Computed properties of Zn2Ge3O8 (C2/m)

The starting structure is a calculated one from the Alexandria database (agm005625162).

Method
The geometry is from HSE06 (our DFT code, 420 eV cutoff) under symmetry constraints. Single-point runs followed with the hybrid HISS (our DFT code). Values from r2SCAN (our DFT code) and the machine-learned potential MACE-MPA-0 follow a separate relaxation.

Computing times, on virtual CPUs of a shared Intel Xeon server
Method | k-points | One run
HSE06 (our DFT code) | 6×6×6 | 1.9 min on 4 CPUs
r2SCAN (our DFT code) | 6×6×6 | 2.1 min on 1 CPU
r2SCAN (our DFT code, second run) | 6×6×6 | 68 s on 1 CPU
HISS (our DFT code) | 3×3×3 | 87 s on 1 CPU
G0W0@PBE (VASP) | 4×4×4 | not given
MACE-MPA-0 | n/a | under 1 s on 1 CPU
One run is the wall time to compute the 13-atom cell from scratch, at fixed geometry with those k-points, plus any analysis of its bands, orbitals and charges, which differs between methods.

HISS is a doubly range-separated hybrid on PBE, with exact exchange only at middle range.

Structure
data_Zn2Ge3O8
_symmetry_space_group_name_H-M 'C2/m'
_symmetry_Int_Tables_number 12
_cell_length_a 9.841
_cell_length_b 5.691
_cell_length_c 4.92
_cell_angle_alpha 90
_cell_angle_beta 101.7
_cell_angle_gamma 90
loop_
_atom_site_label
_atom_site_fract_x
_atom_site_fract_y
_atom_site_fract_z
O1 0.0981 0 0.3671
O2 0.3953 0 0.5997
O3 0.387 0.2746 0.135
Zn1 0.707 0 0.0989
Ge1 0 0 0
Ge2 0 0.2577 0.5

Zn has 5 O at 1.95 to 2.16 Å; Ge has 6 O at 1.85 to 1.94 Å.

Properties
Property | Method and value
Band gap (eV) | HSE06 gives 4.21, r2SCAN gives 2.91, HISS gives 5.31
Formation energy (eV/atom) | HSE06 gives −1.644, r2SCAN gives −1.749, MACE-MPA-0 gives −1.716
Volume per atom (Å³) | HSE06 gives 10.38, r2SCAN gives 10.35, MACE-MPA-0 gives 10.89
Bulk modulus (GPa) | MACE-MPA-0 gives 137
Harmonic-mean electron mass (m_e) | r2SCAN gives 0.287
Shear modulus (GPa) | MACE-MPA-0 gives 39
Debye temperature from elasticity (K) | MACE-MPA-0 gives 402

The force field rigid-ion Morse disagrees on the shear modulus, giving 63 GPa.

Stability
At 0 K, PBEsol in our DFT code finds no imaginary vibration at the zone centre.